Relaxed structures: Mn2CoNiP2

Films of Mn2CoNiP2 with (010) faces were cut to different thicknesses. Each has the bulk's composition, and bare surfaces. Indices refer to the conventional cell of the ordered crystal (P21/m). The in-plane lattice was held at the bulk's, and all atoms relaxed.

The (010) surface of Mn2CoNiP2 (P21/m), 3.4 Å film, spin-polarized, relaxed in PBEsol:
12
Lattice="6.6181 0 0 -0.0439 5.779 0 0 0 14.7052" pbc="T T F"
P 0.709 1.357 6.331
P 2.533 4.287 6.353
Ni 2.87 2.077 6.536
Co 0.387 4.939 6.566
Mn 5.457 2.689 6.775
Mn 4.439 5.572 6.76
Mn 2.135 0.207 7.946
Mn 1.117 3.09 7.93
Co 6.187 0.84 8.14
Ni 3.704 3.702 8.169
P 4.041 1.492 8.352
P 5.865 4.422 8.374

The (010) surface of Mn2CoNiP2 (P21/m), 5.1 Å film, spin-polarized, relaxed in PBEsol:
18
Lattice="6.6181 0 0 -0.0439 5.779 0 0 0 16.4104" pbc="T T F"
P 0.799 1.37 6.42
P 2.415 4.284 6.408
Co 0.38 5.004 6.535
Ni 2.852 2.108 6.564
Mn 5.525 2.689 6.641
Mn 4.357 5.563 6.624
Mn 2.141 0.103 8.205
Co 6.178 0.843 8.205
P 4.095 1.487 8.205
Mn 1.121 3.043 8.205
Ni 3.724 3.729 8.205
P 5.841 4.431 8.205
Ni 2.852 2.108 9.847
Mn 5.525 2.689 9.769
Mn 4.357 5.563 9.787
Co 0.38 5.004 9.875
P 0.799 1.37 9.991
P 2.415 4.284 10.002

The (010) surface of Mn2CoNiP2 (P21/m), 6.8 Å film, spin-polarized, relaxed in PBEsol:
24
Lattice="6.6181 0 0 -0.0439 5.779 0 0 0 18.1156" pbc="T T F"
P 0.818 1.362 6.431
P 2.397 4.282 6.416
Co 0.37 5 6.538
Ni 2.873 2.117 6.556
Mn 5.543 2.692 6.635
Mn 4.359 5.55 6.609
Mn 2.173 0.157 8.177
Co 6.182 0.822 8.206
P 4.138 1.491 8.198
Mn 1.091 3.06 8.195
Ni 3.713 3.726 8.231
P 5.803 4.413 8.214
P 0.771 1.366 9.902
Ni 2.861 2.053 9.884
Mn 5.483 2.719 9.92
P 2.436 4.288 9.917
Co 0.392 4.957 9.91
Mn 4.402 5.622 9.939
Mn 2.215 0.229 11.507
Mn 1.032 3.087 11.481
Co 6.204 0.779 11.577
Ni 3.701 3.662 11.559
P 4.177 1.497 11.699
P 5.756 4.417 11.685
